Relaxed structures: SrSn2As2

In SrSn2As2, every Sn atom was replaced by Cd or Hg. Each began in the structure of SrSn2As2, and the atoms and the lattice relaxed within its symmetry.

SrSn2As2 (R-3m), relaxed in PBEsol (VASP):
{"group": "R-3m", "cell": {"a": 4.217, "c": 26.473}, "sites": [["As", "6c", 0, 0, 0.4071], ["Sn", "6c", 0, 0, 0.2084], ["Sr", "3a", 0, 0, 0]]}

SrSn2As2 (R-3m), relaxed in optB88-vdW (CP2K):
{"group": "R-3m", "cell": {"a": 4.307, "c": 27.826}, "sites": [["As", "6c", 0, 0, 0.4039], ["Sn", "6c", 0, 0, 0.2121], ["Sr", "3a", 0, 0, 0]]}

SrCd2As2 (R-3m), unstable to distortion according to a learned potential, relaxed in PBEsol (VASP):
{"group": "R-3m", "cell": {"a": 4.373, "c": 23.304}, "sites": [["As", "6c", 0, 0, 0.415], ["Cd", "6c", 0, 0, 0.218], ["Sr", "3a", 0, 0, 0]]}

SrCd2As2 (R-3m), unstable to distortion according to a learned potential, relaxed in optB88-vdW (CP2K):
{"group": "R-3m", "cell": {"a": 4.46, "c": 24.034}, "sites": [["As", "6c", 0, 0, 0.4135], ["Cd", "6c", 0, 0, 0.2184], ["Sr", "3a", 0, 0, 0]]}

SrHg2As2 (R-3m), relaxed in r2SCAN (GPAW):
{"group": "R-3m", "cell": {"a": 4.484, "c": 24.517}, "sites": [["As", "6c", 0, 0, 0.4133], ["Hg", "6c", 0, 0, 0.231], ["Sr", "3a", 0, 0, 0]]}

SrHg2As2 (R-3m), relaxed in optB88-vdW (CP2K):
{"group": "R-3m", "cell": {"a": 4.548, "c": 23.751}, "sites": [["As", "6c", 0, 0, 0.4131], ["Hg", "6c", 0, 0, 0.2245], ["Sr", "3a", 0, 0, 0]]}

SrHg2As2 (R-3m), held on the lattice of SrSn2As2, relaxed in PBEsol (VASP):
{"group": "R-3m", "cell": {"a": 4.217, "c": 26.446}, "sites": [["As", "6c", 0, 0, 0.4102], ["Hg", "6c", 0, 0, 0.2298], ["Sr", "3a", 0, 0, 0]]}

SrHg2As2 (R-3m), held on the lattice of SrSn2As2, relaxed in optB88-vdW (CP2K):
{"group": "R-3m", "cell": {"a": 4.309, "c": 27.805}, "sites": [["As", "6c", 0, 0, 0.407], ["Hg", "6c", 0, 0, 0.2295], ["Sr", "3a", 0, 0, 0]]}
